Relaxed structures: Pb2TiSnO6

In Pb2TiSnO6, every Ti atom was replaced by Zr, Nb or Hf. Each began in the structure of Pb2TiSnO6, and the atoms and the lattice relaxed within its symmetry.

Pb2ZrSnO6 (P4/mmm), unstable to distortion according to a learned potential, relaxed in r2SCAN (VASP):
{"group": "P4/mmm", "cell": {"a": 4.134, "c": 8.197}, "sites": [["O", "2e", 0, 0.5, 0.5], ["O", "2f", 0, 0.5, 0], ["O", "2h", 0.5, 0.5, 0.246], ["Pb", "2g", 0, 0, 0.2455], ["Sn", "1c", 0.5, 0.5, 0], ["Zr", "1d", 0.5, 0.5, 0.5]]}

Pb2NbSnO6 (P4/mmm), unstable to distortion according to a learned potential, relaxed in r2SCAN (VASP):
{"group": "P4/mmm", "cell": {"a": 4.093, "c": 8.137}, "sites": [["Nb", "1d", 0.5, 0.5, 0.5], ["O", "2e", 0, 0.5, 0.5], ["O", "2f", 0, 0.5, 0], ["O", "2h", 0.5, 0.5, 0.2563], ["Pb", "2g", 0, 0, 0.2481], ["Sn", "1c", 0.5, 0.5, 0]]}

Pb2HfSnO6 (P4/mmm), unstable to distortion according to a learned potential, relaxed in r2SCAN (VASP):
{"group": "P4/mmm", "cell": {"a": 4.11, "c": 8.158}, "sites": [["Hf", "1d", 0.5, 0.5, 0.5], ["O", "2e", 0, 0.5, 0.5], ["O", "2f", 0, 0.5, 0], ["O", "2h", 0.5, 0.5, 0.2483], ["Pb", "2g", 0, 0, 0.2476], ["Sn", "1c", 0.5, 0.5, 0]]}

Pb2HfSnO6 (P4/mmm), held on the lattice of Pb2TiSnO6, relaxed in r2SCAN (VASP):
{"group": "P4/mmm", "cell": {"a": 4.021, "c": 7.995}, "sites": [["Hf", "1d", 0.5, 0.5, 0.5], ["O", "2e", 0, 0.5, 0.5], ["O", "2f", 0, 0.5, 0], ["O", "2h", 0.5, 0.5, 0.2482], ["Pb", "2g", 0, 0, 0.248], ["Sn", "1c", 0.5, 0.5, 0]]}

Pb2HfSnO6 (P4/mmm), held on the lattice of Pb2TiSnO6, relaxed in LDA (VASP):
{"group": "P4/mmm", "cell": {"a": 3.977, "c": 7.904}, "sites": [["Hf", "1d", 0.5, 0.5, 0.5], ["O", "2e", 0, 0.5, 0.5], ["O", "2f", 0, 0.5, 0], ["O", "2h", 0.5, 0.5, 0.2483], ["Pb", "2g", 0, 0, 0.2483], ["Sn", "1c", 0.5, 0.5, 0]]}
